Relaxed structures: ZrRuAu2

One point defect at a time was put into ZrRuAu2: Au-on-Zr antisite; Ru vacancy; Zr-on-Ru antisite. The perfect cell has 32 atoms. Its lattice was held, and the atoms relaxed.

A neutral Au-on-Zr antisite in ZrRuAu2 (P4/mmm), 32-atom cell, relaxed in r2SCAN (VASP):
{"group": "I4/mmm", "cell": {"a": 11.1, "c": 8.782}, "sites": [["Au", "2a", 0, 0, 0], ["Au", "16k", 0.1251, 0.3749, 0.25], ["Au", "16m", 0.1252, 0.1252, 0.2489], ["Ru", "8i", 0, 0.254, 0], ["Ru", "8j", 0, 0.2491, 0.5], ["Zr", "2b", 0, 0, 0.5], ["Zr", "4c", 0, 0.5, 0], ["Zr", "8h", 0.2475, 0.2475, 0.5]]}

A neutral Au-on-Zr antisite in ZrRuAu2 (P4/mmm), 32-atom cell, relaxed in PBEsol (VASP):
{"group": "I4/mmm", "cell": {"a": 11.017, "c": 8.701}, "sites": [["Au", "2a", 0, 0, 0], ["Au", "16k", 0.1251, 0.3749, 0.25], ["Au", "16m", 0.1252, 0.1252, 0.2494], ["Ru", "8i", 0, 0.2529, 0], ["Ru", "8j", 0, 0.2495, 0.5], ["Zr", "2b", 0, 0, 0.5], ["Zr", "4c", 0, 0.5, 0], ["Zr", "8h", 0.2481, 0.2481, 0.5]]}

A neutral Ru vacancy in ZrRuAu2 (P4/mmm), 32-atom cell, relaxed in r2SCAN (VASP):
{"group": "I4/mmm", "cell": {"a": 11.1, "c": 8.782}, "sites": [["Au", "16k", 0.1254, 0.3746, 0.25], ["Au", "16m", 0.125, 0.125, 0.251], ["Ru", "2b", 0, 0, 0.5], ["Ru", "4c", 0, 0.5, 0], ["Ru", "8h", 0.245, 0.245, 0], ["Zr", "8i", 0, 0.2528, 0], ["Zr", "8j", 0, 0.2506, 0.5]]}

A neutral Ru vacancy in ZrRuAu2 (P4/mmm), 32-atom cell, relaxed in PBEsol (VASP):
{"group": "I4/mmm", "cell": {"a": 11.017, "c": 8.701}, "sites": [["Au", "16k", 0.1253, 0.3747, 0.25], ["Au", "16m", 0.1251, 0.1251, 0.2515], ["Ru", "2b", 0, 0, 0.5], ["Ru", "4c", 0, 0.5, 0], ["Ru", "8h", 0.2455, 0.2455, 0], ["Zr", "8i", 0, 0.2515, 0], ["Zr", "8j", 0, 0.2507, 0.5]]}

A neutral Zr-on-Ru antisite in ZrRuAu2 (P4/mmm), 32-atom cell, relaxed in r2SCAN (VASP):
{"group": "I4/mmm", "cell": {"a": 11.1, "c": 8.782}, "sites": [["Au", "16k", 0.1252, 0.3748, 0.25], ["Au", "16m", 0.1263, 0.1263, 0.2484], ["Ru", "2b", 0, 0, 0.5], ["Ru", "4c", 0, 0.5, 0], ["Ru", "8h", 0.2484, 0.2484, 0], ["Zr", "2a", 0, 0, 0], ["Zr", "8i", 0, 0.2639, 0], ["Zr", "8j", 0, 0.2469, 0.5]]}

A neutral Zr-on-Ru antisite in ZrRuAu2 (P4/mmm), 32-atom cell, relaxed in PBEsol (VASP):
{"group": "I4/mmm", "cell": {"a": 11.017, "c": 8.701}, "sites": [["Au", "16k", 0.1251, 0.3749, 0.25], ["Au", "16m", 0.1263, 0.1263, 0.2491], ["Ru", "2b", 0, 0, 0.5], ["Ru", "4c", 0, 0.5, 0], ["Ru", "8h", 0.2484, 0.2484, 0], ["Zr", "2a", 0, 0, 0], ["Zr", "8i", 0, 0.2625, 0], ["Zr", "8j", 0, 0.2475, 0.5]]}
